Relaxed structures from a DFT study of interstitial K in ZrO2 (Pca21)

They can include metastable forms and reference structures, such as a clean host or a free molecule. Learned potentials proposed many of the starting structures, and made any amorphous part.

A periodic cell (KO64Zr32, charge -2, net moment 1 μB), relaxed in HSE06:
97
Lattice="10.5722 0 0 5.2861 -10.1442 0 5.2861 0 -10.1948" pbc="T T T"
Zr 15.962 -3.9 -10.192
Zr 13.235 -6.366 -10.104
Zr 18.687 -6.257 -10.136
O 19.923 -9.953 -9.022
O 14.623 -9.948 -8.983
O 11.519 -7.608 -8.874
O 17.262 -5.253 -8.897
O 12.044 -5.081 -8.906
O 14.639 -4.896 -8.9
O 9.306 -4.801 -8.943
O 11.937 -0.209 -8.947
O 6.663 -0.097 -8.922
O 13.94 -2.24 -8.487
O 16.477 -7.951 -8.361
O 13.978 -7.263 -8.373
O 5.968 -2.892 -8.393
O 11.247 -2.82 -8.379
O 8.559 -2.151 -8.373
O 8.627 -7.223 -8.297
Zr 13.11 -8.955 -7.73
Zr 18.121 -8.967 -7.704
Zr 10.347 -1.178 -7.669
Zr 15.668 -6.203 -7.641
Zr 10.492 -6.017 -7.634
Zr 7.738 -3.878 -7.64
Zr 13.071 -3.842 -7.603
Zr 5.047 -1.286 -7.612
K 10.258 -8.641 -7.231
O 14.071 -0.158 -6.592
O 14.336 -9.936 -6.404
O 6.498 -5.259 -6.362
O 14.431 -4.901 -6.371
O 11.592 -0.107 -6.403
O 11.833 -5.153 -6.291
O 9.129 -4.829 -6.35
O 6.475 -0.187 -6.293
O 12.38 -7.758 -6.206
O 12.435 -2.808 -5.858
O 4.539 -2.278 -5.851
O 7.242 -7.966 -5.825
O 15.098 -7.266 -5.796
O 7.176 -2.877 -5.841
O 9.809 -2.184 -5.838
O 9.97 -7.085 -5.438
Zr 15.959 -8.944 -5.093
Zr 8.124 -6.275 -5.077
Zr 5.437 -3.929 -5.082
Zr 10.7 -3.873 -5.074
Zr 8.045 -1.177 -5.118
Zr 13.328 -1.203 -5.073
Zr 13.34 -6.345 -5.022
Zr 11.127 -8.775 -4.755
O 9.374 -9.962 -3.905
O 14.635 -9.992 -3.872
O 11.966 -0.186 -3.865
O 6.696 -5.259 -3.806
O 11.939 -5.293 -3.766
O 14.613 -4.868 -3.819
O 9.3 -4.826 -3.781
O 6.701 -0.287 -3.712
O 5.949 -7.962 -3.303
O 5.96 -2.898 -3.273
O 11.293 -2.874 -3.298
O 3.343 -2.21 -3.254
O 8.625 -2.213 -3.298
O 8.566 -7.216 -3.221
O 13.91 -7.145 -3.16
O 11.122 -8.032 -2.8
Zr 7.782 -8.976 -2.653
Zr 5.101 -1.166 -2.573
Zr 10.369 -1.2 -2.591
Zr 13.037 -8.885 -2.545
Zr 5.115 -6.234 -2.543
Zr 10.294 -6.202 -2.469
Zr 7.728 -3.877 -2.531
Zr 13.028 -3.914 -2.53
O 14.461 -9.988 -1.35
O 9.128 -9.95 -1.327
O 3.833 -4.873 -1.261
O 1.234 -0.225 -1.326
O 6.497 -0.178 -1.254
O 6.436 -5.235 -1.229
O 11.735 -5.243 -1.237
O 9.059 -4.902 -1.235
O 7.224 -7.968 -0.932
O 4.528 -7.278 -0.786
O 7.173 -2.824 -0.761
O 9.831 -2.225 -0.795
O 1.902 -2.878 -0.718
O 4.529 -2.154 -0.715
O 12.518 -7.96 -0.551
O 9.783 -7.211 -0.627
Zr 5.486 -8.945 -0.143
Zr 10.711 -8.925 -0.085
Zr 8.097 -1.133 -0.05
Zr 5.44 -3.815 -0.004
Zr 2.768 -1.175 -0.032

A periodic cell (KO64Zr32, charge -3, net moment 2 μB), relaxed in HSE06:
97
Lattice="10.5722 0 0 5.2861 -10.1442 0 5.2861 0 -10.1948" pbc="T T T"
Zr 10.808 -8.984 -10.165
Zr 16.016 -3.876 -10.191
O 14.833 -10.124 -9.02
O 17.272 -5.293 -8.97
O 6.397 -0.536 -9.004
O 19.839 -9.919 -8.93
O 11.988 -5.328 -8.942
O 14.59 -4.93 -8.913
O 9.299 -4.818 -8.939
O 12.026 -0.207 -8.933
O 14.002 -7.471 -8.657
O 11.295 -2.878 -8.468
O 11.313 -8.044 -8.387
O 16.574 -7.976 -8.385
O 13.895 -2.202 -8.396
O 8.565 -7.23 -8.324
O 5.886 -3.001 -8.299
O 8.582 -2.177 -8.325
Zr 13.077 -9.385 -8.064
Zr 10.244 -6.218 -7.786
Zr 18.313 -8.992 -7.688
Zr 15.687 -6.29 -7.716
Zr 7.693 -3.884 -7.674
Zr 13.014 -3.888 -7.621
Zr 5.017 -1.196 -7.643
Zr 10.46 -1.238 -7.648
K 12.68 -6.978 -6.765
O 11.482 -4.96 -6.578
O 14.415 -10.039 -6.469
O 9.11 -9.993 -6.387
O 6.416 -5.275 -6.395
O 8.993 -4.972 -6.41
O 11.773 -0.169 -6.398
O 6.505 -0.073 -6.411
O 14.357 -4.949 -6.306
O 15.096 -7.392 -6.049
O 10.07 -7.285 -5.858
O 12.494 -2.821 -5.862
O 7.235 -7.958 -5.813
O 7.188 -2.859 -5.834
O 4.558 -2.211 -5.8
O 9.843 -2.23 -5.844
Zr 16.007 -8.93 -5.109
Zr 8.069 -6.267 -5.105
Zr 5.446 -3.899 -5.098
Zr 10.716 -3.875 -5.08
Zr 13.368 -1.176 -5.101
Zr 8.088 -1.146 -5.147
Zr 10.786 -8.975 -4.98
O 12.771 -8.196 -4.701
Zr 13.83 -6.365 -4.593
O 9.354 -9.967 -3.86
O 14.642 -9.977 -3.867
O 6.766 -5.231 -3.867
O 9.362 -4.887 -3.856
O 11.996 -0.208 -3.867
O 12.023 -5.249 -3.837
O 6.647 -0.326 -3.817
O 14.677 -4.695 -3.663
O 5.975 -8.072 -3.266
O 8.637 -7.259 -3.347
O 6.007 -2.883 -3.281
O 11.3 -2.855 -3.272
O 8.669 -2.194 -3.328
O 3.323 -2.139 -3.255
O 11.079 -8.089 -2.973
Zr 7.764 -8.97 -2.599
Zr 12.975 -8.937 -2.602
O 13.806 -7.05 -2.585
Zr 10.419 -6.228 -2.57
Zr 7.769 -3.85 -2.578
Zr 5.108 -1.204 -2.554
Zr 10.408 -1.157 -2.564
Zr 5.191 -6.33 -2.463
Zr 13.046 -3.871 -2.521
O 14.427 -9.951 -1.336
O 9.158 -9.906 -1.316
O 11.792 -5.255 -1.294
O 6.557 -5.152 -1.304
O 9.17 -4.858 -1.306
O 1.253 -0.175 -1.34
O 6.503 -0.178 -1.298
O 3.885 -4.835 -1.218
O 7.164 -7.824 -0.939
O 9.887 -7.188 -0.762
O 7.216 -2.818 -0.778
O 4.561 -2.203 -0.77
O 1.888 -2.904 -0.691
O 9.85 -2.183 -0.748
O 12.516 -8.04 -0.603
O 4.657 -7.187 -0.452
Zr 10.726 -8.911 -0.052
Zr 8.102 -6.268 -0.063
Zr 13.391 -6.286 -0.106
Zr 5.455 -3.874 -0.058
Zr 2.804 -1.141 -0.017
Zr 8.085 -1.127 -0.046

A periodic cell (KO64Zr32, net moment 1 μB), relaxed in HSE06:
97
Lattice="10.5722 0 0 5.2861 -10.1442 0 5.2861 0 -10.1948" pbc="T T T"
Zr 8.118 -1.225 -10.141
K 13.834 -8.363 -9.278
O 9.712 -0.186 -9.14
O 12.007 -5.237 -9.023
O 14.61 -5.05 -8.993
O 9.364 -4.884 -8.965
O 12.189 -0.099 -8.962
O 20.034 -9.983 -8.935
O 17.3 -5.242 -8.949
O 6.814 -0.123 -8.836
O 11.302 -7.856 -8.455
O 16.387 -7.959 -8.394
O 8.619 -7.257 -8.4
O 5.997 -2.887 -8.402
O 11.31 -2.871 -8.45
O 8.638 -2.258 -8.381
O 13.968 -2.253 -8.423
Zr 10.382 -6.213 -7.686
Zr 7.76 -3.909 -7.665
Zr 13.057 -3.924 -7.69
Zr 18.366 -8.941 -7.639
Zr 5.129 -1.208 -7.65
Zr 10.451 -1.237 -7.626
Zr 15.677 -6.265 -7.534
O 13.703 -7.034 -7.296
Zr 12.625 -8.838 -7.114
O 9.099 -9.98 -6.401
O 14.369 -9.949 -6.42
O 6.512 -5.255 -6.402
O 11.784 -5.244 -6.425
O 9.143 -4.888 -6.413
O 14.503 -4.745 -6.39
O 11.772 -0.171 -6.396
O 6.418 -0.32 -6.209
O 7.231 -7.951 -5.861
O 9.883 -7.233 -5.858
O 12.46 -2.863 -5.916
O 7.218 -2.906 -5.827
O 4.545 -2.182 -5.843
O 9.832 -2.214 -5.823
O 15.347 -7.119 -5.51
O 12.539 -8.105 -5.206
Zr 13.457 -6.259 -5.167
Zr 16.023 -8.968 -5.101
Zr 8.097 -6.247 -5.131
Zr 5.442 -3.87 -5.13
Zr 10.74 -3.903 -5.117
Zr 8.088 -1.19 -5.11
Zr 13.354 -1.213 -5.134
Zr 10.629 -8.941 -4.975
O 14.635 -9.954 -3.851
O 11.998 -5.282 -3.87
O 6.712 -5.249 -3.872
O 9.344 -4.889 -3.877
O 14.626 -4.885 -3.859
O 9.271 -10.011 -3.821
O 6.675 -0.227 -3.776
O 11.974 -0.195 -3.837
O 8.653 -7.283 -3.355
O 5.992 -8.004 -3.266
O 5.989 -2.859 -3.318
O 11.288 -2.88 -3.31
O 3.345 -2.232 -3.337
O 8.666 -2.153 -3.288
O 13.909 -7.204 -3.176
O 11.176 -8.048 -3.034
Zr 7.74 -3.811 -2.673
Zr 7.753 -8.952 -2.571
Zr 13.061 -8.957 -2.637
Zr 5.101 -6.293 -2.617
Zr 10.412 -6.26 -2.564
Zr 13.052 -3.91 -2.589
Zr 5.089 -1.185 -2.581
Zr 10.437 -1.17 -2.557
O 6.479 -5.154 -1.387
O 9.163 -4.773 -1.39
O 9.146 -9.908 -1.275
O 14.449 -9.946 -1.309
O 11.788 -5.258 -1.3
O 3.86 -4.89 -1.311
O 6.563 -0.258 -1.295
O 1.238 -0.137 -1.252
O 7.167 -7.769 -0.876
O 7.246 -2.887 -0.762
O 4.544 -2.231 -0.838
O 12.573 -7.97 -0.722
O 4.594 -7.237 -0.725
O 9.819 -7.186 -0.731
O 1.943 -2.896 -0.742
O 9.917 -2.18 -0.744
Zr 8.01 -5.977 -0.274
Zr 10.929 -9.018 -0.125
Zr 5.427 -3.842 -0.054
Zr 5.439 -8.938 -0.023
Zr 13.394 -6.233 -0.041
Zr 10.773 -3.894 -0.005
Zr 8.156 -1.206 -0.033

A periodic cell (KO64Zr32, charge -1), relaxed in HSE06:
97
Lattice="10.5722 0 0 5.2861 -10.1442 0 5.2861 0 -10.1948" pbc="T T T"
Zr 18.674 -6.283 -10.179
Zr 13.447 -1.153 -10.161
Zr 13.244 -6.353 -10.131
Zr 7.998 -1.253 -10.109
O 19.748 -9.749 -9.135
O 12.142 -9.991 -8.979
O 9.362 -4.829 -8.972
O 14.717 -9.975 -8.884
O 11.466 -7.433 -8.911
O 17.274 -5.228 -8.934
O 12.069 -5.064 -8.944
O 14.675 -4.882 -8.941
O 11.97 -0.253 -8.904
O 6.266 -2.628 -8.757
O 16.601 -7.931 -8.418
O 14.016 -7.268 -8.405
O 11.339 -2.856 -8.369
O 14.09 -2.21 -8.36
O 8.695 -7.212 -8.325
O 8.676 -2.188 -8.335
Zr 18.22 -9.02 -7.678
Zr 15.736 -6.186 -7.67
Zr 10.434 -6.041 -7.739
Zr 13.133 -3.853 -7.65
Zr 13.29 -8.947 -7.631
Zr 7.664 -3.879 -7.634
Zr 10.428 -1.236 -7.639
K 10.483 -8.887 -7.476
Zr 5.276 -1.75 -7.202
O 14.45 -9.985 -6.359
O 11.798 -5.236 -6.41
O 14.406 -4.985 -6.36
O 9.169 -4.845 -6.392
O 11.712 -0.169 -6.368
O 3.71 -0.074 -6.402
O 6.623 -5.411 -6.349
O 6.544 -0.243 -6.244
O 12.481 -7.952 -5.918
O 15.134 -7.323 -5.909
O 12.499 -2.887 -5.855
O 7.122 -2.779 -5.933
O 7.256 -8.015 -5.826
O 9.934 -7.249 -5.778
O 9.846 -2.21 -5.804
O 4.509 -2.251 -5.407
Zr 16.028 -8.938 -5.092
Zr 8.159 -6.308 -5.135
Zr 13.354 -6.295 -5.116
Zr 5.47 -4.007 -5.146
Zr 10.728 -3.909 -5.114
Zr 8.098 -1.168 -5.087
Zr 13.313 -1.227 -5.041
Zr 10.785 -8.925 -4.837
O 9.383 -9.999 -3.785
O 14.664 -9.999 -3.848
O 6.75 -5.289 -3.82
O 11.977 -5.296 -3.85
O 9.351 -4.911 -3.825
O 14.622 -4.94 -3.839
O 11.987 -0.192 -3.812
O 6.759 -0.156 -3.739
O 8.718 -7.36 -3.353
O 13.942 -7.333 -3.377
O 6.007 -7.949 -3.328
O 11.287 -2.907 -3.343
O 8.628 -2.243 -3.328
O 11.338 -7.934 -3.205
O 5.993 -2.919 -3.224
O 3.299 -2.18 -3.144
Zr 7.793 -9.009 -2.581
Zr 5.118 -6.26 -2.581
Zr 13.052 -3.926 -2.574
Zr 10.398 -1.242 -2.6
Zr 13.11 -8.959 -2.488
Zr 10.339 -6.232 -2.511
Zr 7.747 -3.898 -2.533
Zr 5.101 -1.264 -2.495
O 14.451 -10.045 -1.358
O 6.435 -5.259 -1.262
O 11.754 -5.268 -1.283
O 9.067 -4.964 -1.278
O 3.825 -4.931 -1.288
O 1.185 -0.234 -1.29
O 9.091 -9.991 -1.23
O 6.493 -0.17 -1.246
O 7.188 -7.917 -0.965
O 4.466 -7.343 -0.894
O 12.503 -2.895 -0.847
O 9.815 -2.26 -0.828
O 12.489 -7.945 -0.717
O 9.803 -7.312 -0.745
O 7.205 -2.844 -0.739
O 4.544 -2.175 -0.671
Zr 5.483 -8.942 -0.165
Zr 10.74 -3.879 -0.052
Zr 10.708 -8.982 -0.028
Zr 5.485 -3.83 -0.028

A periodic cell (KO64Zr32, charge +1), relaxed in DD-RSH-CAM:
97
Lattice="10.5722 0 0 5.2861 -10.1442 0 5.2861 0 -10.1948" pbc="T T T"
Zr 10.714 -8.936 -10.181
Zr 16.063 -3.881 -10.184
Zr 8.132 -1.244 -10.113
K 13.835 -8.383 -9.354
O 9.733 -0.195 -9.092
O 12.022 -5.223 -9.013
O 14.636 -5.061 -8.99
O 9.387 -4.914 -8.961
O 12.227 -0.071 -8.959
O 20.077 -10.012 -8.902
O 17.327 -5.222 -8.939
O 6.88 -0.121 -8.803
O 11.34 -2.852 -8.478
O 11.341 -7.878 -8.408
O 16.406 -7.93 -8.429
O 8.647 -7.294 -8.446
O 6.022 -2.851 -8.436
O 8.681 -2.304 -8.412
O 13.991 -2.273 -8.437
Zr 10.386 -6.224 -7.682
Zr 7.757 -3.9 -7.655
Zr 13.06 -3.916 -7.683
Zr 18.368 -8.932 -7.609
Zr 10.46 -1.274 -7.6
Zr 5.134 -1.214 -7.612
Zr 15.692 -6.27 -7.528
O 13.753 -7.076 -7.361
Zr 12.738 -8.861 -7.129
O 14.303 -9.967 -6.405
O 6.487 -5.207 -6.386
O 11.764 -5.228 -6.427
O 9.118 -4.911 -6.406
O 14.473 -4.762 -6.378
O 11.713 -0.143 -6.377
O 9.016 -9.996 -6.345
O 6.272 -0.09 -6.219
O 12.428 -2.834 -5.953
O 7.185 -7.898 -5.905
O 9.832 -7.301 -5.941
O 7.155 -2.804 -5.9
O 4.526 -2.191 -5.857
O 9.797 -2.235 -5.833
O 15.313 -7.141 -5.537
O 12.356 -7.979 -5.394
Zr 13.451 -6.244 -5.176
Zr 16.043 -8.945 -5.058
Zr 8.088 -6.245 -5.125
Zr 5.422 -3.863 -5.116
Zr 10.737 -3.902 -5.101
Zr 8.067 -1.207 -5.06
Zr 13.332 -1.233 -5.105
Zr 10.526 -8.877 -4.868
O 12.028 -5.253 -3.867
O 6.743 -5.228 -3.864
O 9.37 -4.929 -3.866
O 9.301 -10.053 -3.762
O 14.667 -9.971 -3.832
O 14.653 -4.908 -3.846
O 6.709 -0.178 -3.783
O 12.009 -0.171 -3.808
O 8.74 -7.39 -3.465
O 6.026 -2.829 -3.355
O 3.375 -2.268 -3.357
O 6.044 -7.96 -3.294
O 13.924 -7.266 -3.262
O 11.31 -2.85 -3.346
O 8.681 -2.178 -3.318
O 11.222 -8.022 -3.072
Zr 13.091 -8.973 -2.589
Zr 5.093 -6.301 -2.604
Zr 13.058 -3.905 -2.572
Zr 7.743 -3.814 -2.648
Zr 7.762 -8.954 -2.535
Zr 10.43 -6.256 -2.537
Zr 5.108 -1.214 -2.548
Zr 10.453 -1.176 -2.535
O 6.462 -5.149 -1.376
O 9.145 -4.793 -1.387
O 14.442 -9.971 -1.276
O 11.771 -5.24 -1.289
O 3.84 -4.923 -1.306
O 6.558 -0.255 -1.288
O 9.134 -9.929 -1.238
O 1.214 -0.111 -1.224
O 7.154 -7.743 -0.897
O 4.577 -7.276 -0.763
O 9.803 -7.203 -0.778
O 1.93 -2.87 -0.771
O 7.234 -2.874 -0.784
O 4.538 -2.256 -0.848
O 9.902 -2.207 -0.773
O 12.554 -7.954 -0.75
Zr 8.004 -5.968 -0.257
Zr 10.952 -9.036 -0.086
Zr 13.391 -6.244 -0.022
Zr 5.425 -3.851 -0.039
Zr 8.162 -1.228 -0.008

A periodic cell (KO64Zr32, charge -1), relaxed in DD-RSH-CAM:
97
Lattice="10.5722 0 0 5.2861 -10.1442 0 5.2861 0 -10.1948" pbc="T T T"
Zr 18.631 -6.24 -10.181
Zr 16.029 -3.87 -10.173
Zr 10.537 -8.969 -10.135
K 13.304 -8.674 -10.06
Zr 10.706 -3.846 -10.127
Zr 8.143 -1.299 -10.111
Zr 13.391 -1.225 -10.148
O 14.82 -10.098 -8.918
O 19.984 -10.016 -8.865
O 17.3 -5.241 -8.888
O 9.356 -4.926 -8.894
O 14.676 -4.854 -8.873
O 12.115 -0.123 -8.912
O 11.953 -5.215 -8.839
O 6.784 -0.229 -8.77
O 11.325 -7.911 -8.47
O 16.598 -7.911 -8.451
O 8.698 -7.333 -8.464
O 6.05 -2.855 -8.402
O 11.362 -2.804 -8.409
O 8.724 -2.311 -8.418
O 13.975 -2.226 -8.364
O 13.903 -7.226 -8.243
Zr 18.362 -8.929 -7.61
Zr 15.665 -6.297 -7.628
Zr 10.417 -6.247 -7.638
Zr 7.746 -3.916 -7.606
Zr 13.068 -3.881 -7.595
Zr 5.169 -1.211 -7.589
Zr 10.45 -1.214 -7.594
Zr 13 -8.894 -7.386
O 9.087 -10.002 -6.351
O 9.102 -4.936 -6.361
O 11.767 -0.154 -6.369
O 14.363 -10.03 -6.336
O 6.446 -5.212 -6.341
O 11.75 -5.224 -6.324
O 14.404 -4.908 -6.316
O 6.407 -0.092 -6.273
O 17.742 -7.862 -5.965
O 15.081 -7.35 -5.888
O 9.829 -7.333 -5.95
O 7.204 -2.823 -5.875
O 12.488 -2.842 -5.849
O 4.571 -2.243 -5.845
O 9.85 -2.238 -5.827
O 12.44 -7.894 -5.746
Zr 16.027 -8.977 -5.106
Zr 8.098 -6.269 -5.088
Zr 13.389 -1.201 -5.068
Zr 10.655 -8.912 -4.998
Zr 13.451 -6.24 -5.005
Zr 5.444 -3.895 -5.041
Zr 10.752 -3.88 -5.037
Zr 8.085 -1.218 -5.023
O 9.406 -10.06 -3.832
O 14.672 -9.975 -3.786
O 6.819 -5.229 -3.787
O 12.075 -5.236 -3.783
O 9.42 -4.915 -3.822
O 14.74 -4.945 -3.779
O 11.95 -0.328 -3.787
O 6.754 -0.153 -3.785
O 6.014 -7.905 -3.531
O 8.811 -7.33 -3.469
O 11.334 -7.929 -3.258
O 14.001 -7.305 -3.277
O 6.079 -2.814 -3.345
O 3.412 -2.281 -3.326
O 8.71 -2.198 -3.289
O 11.31 -2.897 -3.247
Zr 7.729 -8.912 -2.691
Zr 13.082 -8.952 -2.554
Zr 10.402 -6.27 -2.506
Zr 13.103 -3.909 -2.52
Zr 7.773 -3.834 -2.541
Zr 5.132 -1.183 -2.522
Zr 10.461 -1.174 -2.511
Zr 5.295 -6.379 -2.4
O 9.157 -10.083 -1.309
O 6.914 -7.374 -1.324
O 6.422 -4.998 -1.267
O 9.186 -4.824 -1.311
O 6.513 -0.187 -1.264
O 6.422 -10.141 -1.204
O 14.375 -9.988 -1.231
O 11.772 -5.241 -1.232
O 3.822 -4.938 -1.228
O 12.489 -7.922 -0.777
O 9.814 -7.306 -0.766
O 1.921 -2.845 -0.76
O 7.224 -2.789 -0.767
O 4.552 -2.267 -0.779
O 4.457 -7.331 -0.74
O 9.894 -2.183 -0.704
Zr 10.863 -8.979 -0.013
Zr 8.035 -6.005 -0.011

A periodic cell (KO64Zr32, charge -2, net moment 1 μB), relaxed in DD-RSH-CAM:
97
Lattice="10.5722 0 0 5.2861 -10.1442 0 5.2861 0 -10.1948" pbc="T T T"
Zr 15.956 -3.893 -10.177
Zr 10.723 -3.814 -10.177
Zr 13.225 -6.371 -10.089
Zr 18.687 -6.266 -10.117
O 14.646 -9.962 -8.968
O 19.964 -9.994 -9.027
O 11.524 -7.604 -8.881
O 17.28 -5.239 -8.887
O 12.062 -5.076 -8.89
O 14.659 -4.907 -8.893
O 9.322 -4.819 -8.938
O 11.961 -0.188 -8.939
O 6.706 -0.077 -8.921
O 13.952 -2.26 -8.498
O 16.49 -7.933 -8.377
O 13.99 -7.279 -8.39
O 5.986 -2.871 -8.411
O 11.26 -2.801 -8.398
O 8.577 -2.171 -8.395
O 8.634 -7.253 -8.319
Zr 18.111 -8.958 -7.678
Zr 13.126 -8.946 -7.711
Zr 10.352 -1.188 -7.655
Zr 15.669 -6.204 -7.631
Zr 10.502 -6.015 -7.613
Zr 7.748 -3.877 -7.633
Zr 13.068 -3.84 -7.588
Zr 5.043 -1.297 -7.599
K 10.261 -8.658 -7.242
O 14.055 -0.167 -6.587
O 14.315 -9.959 -6.398
O 6.479 -5.242 -6.354
O 14.416 -4.915 -6.368
O 11.565 -0.075 -6.404
O 11.823 -5.132 -6.273
O 9.113 -4.838 -6.344
O 6.458 -0.19 -6.286
O 12.365 -7.747 -6.208
O 7.166 -2.86 -5.862
O 12.419 -2.779 -5.879
O 4.521 -2.306 -5.874
O 9.795 -2.197 -5.855
O 7.225 -7.941 -5.839
O 15.083 -7.285 -5.819
O 9.956 -7.096 -5.471
Zr 15.952 -8.936 -5.075
Zr 8.132 -6.276 -5.067
Zr 5.44 -3.927 -5.067
Zr 10.695 -3.867 -5.064
Zr 8.036 -1.18 -5.104
Zr 13.335 -1.208 -5.059
Zr 13.344 -6.341 -5.022
Zr 11.113 -8.783 -4.766
O 9.383 -9.982 -3.885
O 14.655 -10.01 -3.868
O 11.988 -0.168 -3.863
O 11.966 -5.275 -3.757
O 6.717 -5.242 -3.794
O 14.638 -4.887 -3.814
O 9.322 -4.839 -3.769
O 6.711 -0.271 -3.702
O 5.964 -7.942 -3.323
O 5.977 -2.878 -3.297
O 11.304 -2.853 -3.32
O 3.36 -2.232 -3.278
O 8.637 -2.232 -3.319
O 8.579 -7.234 -3.241
O 13.934 -7.161 -3.186
O 11.134 -8.008 -2.837
Zr 7.784 -8.971 -2.639
Zr 5.109 -1.167 -2.565
Zr 10.366 -1.202 -2.578
Zr 13.037 -8.874 -2.545
Zr 5.118 -6.24 -2.528
Zr 10.292 -6.205 -2.452
Zr 7.734 -3.872 -2.519
Zr 13.03 -3.91 -2.517
O 9.11 -9.963 -1.314
O 14.436 -10.006 -1.346
O 3.803 -4.896 -1.258
O 1.214 -0.208 -1.319
O 6.411 -5.212 -1.22
O 11.703 -5.218 -1.229
O 9.031 -4.921 -1.224
O 6.475 -0.158 -1.244
O 7.204 -7.943 -0.951
O 4.513 -7.298 -0.8
O 7.16 -2.807 -0.778
O 9.815 -2.245 -0.815
O 1.89 -2.857 -0.74
O 4.519 -2.177 -0.737
O 12.497 -7.936 -0.583
O 9.764 -7.232 -0.647
Zr 5.485 -8.936 -0.133
Zr 10.71 -8.919 -0.068
Zr 2.772 -1.182 -0.023
Zr 8.09 -1.137 -0.04

A periodic cell (KO64Zr32, charge -3, net moment 2 μB), relaxed in DD-RSH-CAM:
97
Lattice="10.5722 0 0 5.2861 -10.1442 0 5.2861 0 -10.1948" pbc="T T T"
Zr 16.016 -3.868 -10.179
Zr 10.808 -8.978 -10.149
O 14.842 -10.131 -9.011
O 17.289 -5.282 -8.958
O 6.406 -0.526 -8.99
O 19.848 -9.928 -8.928
O 12.007 -5.315 -8.93
O 14.614 -4.945 -8.909
O 9.318 -4.837 -8.934
O 12.038 -0.197 -8.926
O 14.009 -7.477 -8.667
O 11.305 -2.863 -8.482
O 11.321 -8.029 -8.398
O 16.583 -7.961 -8.402
O 8.595 -2.205 -8.355
O 13.908 -2.222 -8.419
O 8.58 -7.25 -8.345
O 5.898 -2.989 -8.316
Zr 13.079 -9.381 -8.054
Zr 10.239 -6.221 -7.762
Zr 18.313 -8.99 -7.681
Zr 15.694 -6.292 -7.703
Zr 7.696 -3.882 -7.665
Zr 13.01 -3.882 -7.61
Zr 5.014 -1.199 -7.64
Zr 10.456 -1.241 -7.637
K 12.685 -6.962 -6.775
O 11.465 -4.942 -6.566
O 14.387 -10.077 -6.475
O 9.08 -10.018 -6.391
O 6.389 -5.255 -6.389
O 8.967 -5.008 -6.414
O 6.483 -0.063 -6.4
O 11.748 -0.148 -6.392
O 14.337 -4.956 -6.302
O 15.084 -7.411 -6.058
O 10.073 -7.305 -5.868
O 7.179 -2.846 -5.852
O 12.481 -2.793 -5.885
O 9.829 -2.257 -5.865
O 7.228 -7.937 -5.833
O 4.548 -2.228 -5.817
Zr 16.017 -8.921 -5.094
Zr 8.06 -6.27 -5.086
Zr 5.442 -3.889 -5.086
Zr 10.723 -3.864 -5.062
Zr 8.085 -1.155 -5.135
Zr 13.368 -1.179 -5.087
Zr 10.799 -8.966 -4.966
O 12.774 -8.19 -4.71
Zr 13.838 -6.367 -4.59
O 9.378 -9.978 -3.857
O 14.669 -9.992 -3.869
O 6.786 -5.214 -3.859
O 9.384 -4.901 -3.854
O 12.024 -0.185 -3.859
O 12.044 -5.228 -3.822
O 6.668 -0.313 -3.802
O 14.691 -4.712 -3.655
O 8.649 -7.272 -3.36
O 6 -8.053 -3.281
O 6.02 -2.866 -3.302
O 11.32 -2.829 -3.296
O 3.342 -2.156 -3.276
O 8.684 -2.212 -3.346
O 11.093 -8.069 -2.988
Zr 7.774 -8.963 -2.584
Zr 12.973 -8.932 -2.595
O 13.819 -7.064 -2.604
Zr 10.42 -6.227 -2.555
Zr 7.768 -3.845 -2.564
Zr 10.411 -1.159 -2.552
Zr 5.191 -6.339 -2.458
Zr 13.055 -3.867 -2.513
Zr 5.116 -1.204 -2.548
O 14.4 -9.975 -1.338
O 9.142 -9.926 -1.312
O 11.774 -5.243 -1.28
O 6.532 -5.134 -1.298
O 9.151 -4.873 -1.302
O 1.234 -0.157 -1.332
O 6.481 -0.163 -1.285
O 3.863 -4.849 -1.206
O 7.154 -7.806 -0.948
O 9.867 -7.212 -0.782
O 7.201 -2.798 -0.8
O 4.546 -2.22 -0.788
O 9.839 -2.201 -0.768
O 1.876 -2.884 -0.71
O 12.496 -8.02 -0.626
O 4.642 -7.209 -0.48
Zr 13.388 -6.292 -0.092
Zr 10.721 -8.908 -0.04
Zr 8.101 -6.274 -0.048
Zr 5.445 -3.869 -0.047
Zr 2.805 -1.146 -0.002
Zr 8.079 -1.131 -0.039
